Relaxed structures: LaAuCu2

Films of LaAuCu2 with (11-20) faces were cut to different thicknesses. Each has the bulk's composition, and bare surfaces. Indices refer to the conventional cell of the ordered crystal (R3m). The in-plane lattice was held at the bulk's, and all atoms relaxed.

LaAuCu2 (R3m), relaxed in PBEsol:
{"group": "R3m", "cell": {"a": 4.289, "c": 14.765}, "sites": [["Au", "3a", 0, 0, 0.2058], ["Cu", "3a", 0, 0, 0.4782], ["Cu", "3a", 0, 0, 0.7948], ["La", "3a", 0, 0, 0.9998]]}

The (11-20) surface of LaAuCu2 (R3m), 4.3 Å film, relaxed in r2SCAN:
8
Lattice="7.0752 -0.0544 0 -1.7732 5.3202 0 0 0 15.145" pbc="T T F"
Au 4.819 0.416 6.418
Cu 5.99 2.848 6.549
Cu 0.46 4.84 6.564
La 2.646 2.628 6.76
La 5.297 5.261 8.385
Cu 3.339 0.215 8.596
Cu 4.885 2.152 8.581
Au 0.394 3.104 8.727

The (11-20) surface of LaAuCu2 (R3m), 4.3 Å film, relaxed in PBEsol:
8
Lattice="6.9825 -0.0026 0 -1.7116 5.2374 0 0 0 15.145" pbc="T T F"
Au 4.761 0.449 6.407
Cu 0.483 4.785 6.547
Cu 5.949 2.83 6.557
La 2.618 2.627 6.772
La 6.965 0.007 8.373
Cu 3.314 0.213 8.588
Cu 4.83 2.165 8.598
Au 0.414 3.069 8.738

The (11-20) surface of LaAuCu2 (R3m), 6.4 Å film, relaxed in r2SCAN:
12
Lattice="7.0752 -0.0544 0 -1.7732 5.3202 0 0 0 17.2901" pbc="T T F"
La 2.674 2.64 6.516
Au 4.789 0.432 6.577
Cu 6.026 2.779 6.62
Cu 0.491 4.773 6.593
Cu 3.126 0.411 8.645
Cu 4.768 2.257 8.645
Au 0.579 3.04 8.645
La -1.762 5.293 8.645
Au 4.789 0.432 10.713
Cu 6.026 2.779 10.67
Cu 0.491 4.773 10.697
La 2.674 2.64 10.774

The (11-20) surface of LaAuCu2 (R3m), 6.4 Å film, relaxed in PBEsol:
12
Lattice="6.9825 -0.0026 0 -1.7116 5.2374 0 0 0 17.2901" pbc="T T F"
La 2.656 2.628 6.519
Au 4.738 0.452 6.59
Cu 5.969 2.783 6.618
Cu 0.512 4.723 6.594
Cu 3.071 0.446 8.645
Cu 4.735 2.254 8.645
Au 0.599 2.999 8.645
La 5.278 5.205 8.645
Au 4.738 0.452 10.7
Cu 5.969 2.783 10.672
Cu 0.512 4.723 10.696
La 2.656 2.628 10.771

The (11-20) surface of LaAuCu2 (R3m), 8.6 Å film, relaxed in r2SCAN:
16
Lattice="7.0752 -0.0544 0 -1.7732 5.3202 0 0 0 19.4351" pbc="T T F"
Au 4.781 0.448 6.483
La 2.648 2.652 6.599
Cu 6.042 2.758 6.6
Cu 0.489 4.779 6.571
Cu 3.266 0.268 8.644
La -1.767 5.319 8.552
Cu 4.828 2.202 8.667
Au 0.467 3.093 8.715
Au 4.892 0.406 10.72
Cu 5.917 2.901 10.791
Cu 0.404 4.889 10.768
La 2.657 2.632 10.883
La -0.003 0.019 12.836
Cu 3.391 0.125 12.835
Cu 4.913 2.091 12.864
Au 0.357 3.136 12.952

The (11-20) surface of LaAuCu2 (R3m), 8.6 Å film, relaxed in PBEsol:
16
Lattice="6.9825 -0.0026 0 -1.7116 5.2374 0 0 0 19.4351" pbc="T T F"
Au 4.731 0.472 6.493
La 2.628 2.642 6.624
Cu 5.987 2.761 6.605
Cu 0.507 4.731 6.572
La 0 0.001 8.553
Cu 3.228 0.283 8.64
Cu 4.787 2.207 8.675
Au 0.483 3.051 8.721
Au 4.83 0.431 10.714
Cu 5.864 2.9 10.795
Cu 0.44 4.827 10.76
La 2.636 2.619 10.882
La -0.007 0.024 12.811
Cu 3.351 0.144 12.83
Cu 4.854 2.111 12.863
Au 0.384 3.092 12.942
